Crystal record: Cd3MgSe3Te (P3m1)

This crystal was derived from Cd3ZnSe3Te (P3m1; itself made from CdSe by substitution) by replacing Zn by Mg.

VASP relaxed the cell in PBEsol, with PBE PAW potentials (Mg, Se, Cd, Te), a 450 eV cutoff, Gaussian smearing of 0.02 eV. That geometry also served for the hybrid HSE06 (VASP). A copy was also relaxed with the machine-learned potential PET-OMAD-S and r2SCAN (VASP).

Computing times, on virtual CPUs of a shared server
Method | k-points | Work | Runs | Total CPU time
PBEsol (VASP) | 6×6×2 | 6 cells of 8 atoms, relaxed, some with phonons, elastic constants and permittivity | 239 | 9.1 h
r2SCAN (VASP) | 6×6×2 | 6 cells of 8 atoms, relaxed, some with phonons | 144 | 23 h
HSE06 (VASP) | 4×4×1 | 6 cells of 8 atoms, fixed geometry | 7 | 52 min
PET-OMAD-S | n/a | 6 cells of 8 atoms, relaxed, some with phonons and elastic constants | 321 | 1.8 min
This crystal was computed as one of a series. A total includes any relaxation, mostly from another method's geometry, and further runs for band edges, spin states, other properties or references, whose cells and meshes can differ.

Spin-orbit coupling is left out of the properties listed below, though the crystal holds Te.

The crystal is trigonal, P3m1 (No. 156), with a = 4.364 Å, c = 14.239 Å. Its sites are Mg 1a (0, 0, 0.4876); Se 1a (0, 0, 0.8184), 1b (1/3, 2/3, 0.0625), 1a (0, 0, 0.3071); Cd 1b (1/3, 2/3, 0.7589), 1b (1/3, 2/3, 0.2479), 1a (0, 0, 0.0039); Te 1b (1/3, 2/3, 0.5620). Mg has 1 Se at 2.57 and 3 Te at 2.73 Å.

Property | Method and value
Band gap (eV) | PBEsol gives 0.60, HSE06 gives 1.64, r2SCAN gives 1.18
Formation energy (eV/atom) | PBEsol gives −0.627, PET-OMAD-S gives −0.632
Volume per atom (Å³) | PBEsol gives 29.36, PET-OMAD-S gives 29.26, r2SCAN gives 29.96
Bulk modulus (GPa) | PBEsol gives 47, PET-OMAD-S gives 46
Harmonic-mean electron mass (m_e) | PBEsol gives 0.079
Harmonic-mean hole mass (m_e) | PBEsol gives 0.30
Shear modulus (GPa) | PBEsol gives 14, PET-OMAD-S gives 14

In PBEsol the gap is direct; the valence edge is mainly Te p and Se p; the conduction edge is mainly Cd s and Se s.

At 0 K, PBEsol finds a vibration that is very soft or unstable, though r2SCAN finds no imaginary vibration at the zone centre.